Relaxed structures: KScHf2O6

Hydrostatic pressure was applied to KScHf2O6. The atoms and the lattice relaxed at each pressure.

KScHf2O6 (Amm2), at 15 GPa, relaxed in r2SCAN (VASP):
{"group": "Amm2", "cell": {"a": 7.979, "b": 5.526, "c": 5.689}, "sites": [["Hf", "4c", 0.2518, 0, 0.4994], ["K", "2b", 0.5, 0, 0.9992], ["O", "2a", 0, 0, 0.5361], ["O", "2b", 0.5, 0, 0.5053], ["O", "8f", 0.2129, 0.2282, 0.783], ["Sc", "2a", 0, 0, 0.8866]]}

KScHf2O6 (Amm2), at 15 GPa, relaxed in PBE (VASP):
{"group": "Amm2", "cell": {"a": 8.031, "b": 5.557, "c": 5.728}, "sites": [["Hf", "4c", 0.2517, 0, 0.4996], ["K", "2b", 0.5, 0, 0.9984], ["O", "2a", 0, 0, 0.5362], ["O", "2b", 0.5, 0, 0.5045], ["O", "8f", 0.2128, 0.2276, 0.7841], ["Sc", "2a", 0, 0, 0.8833]]}
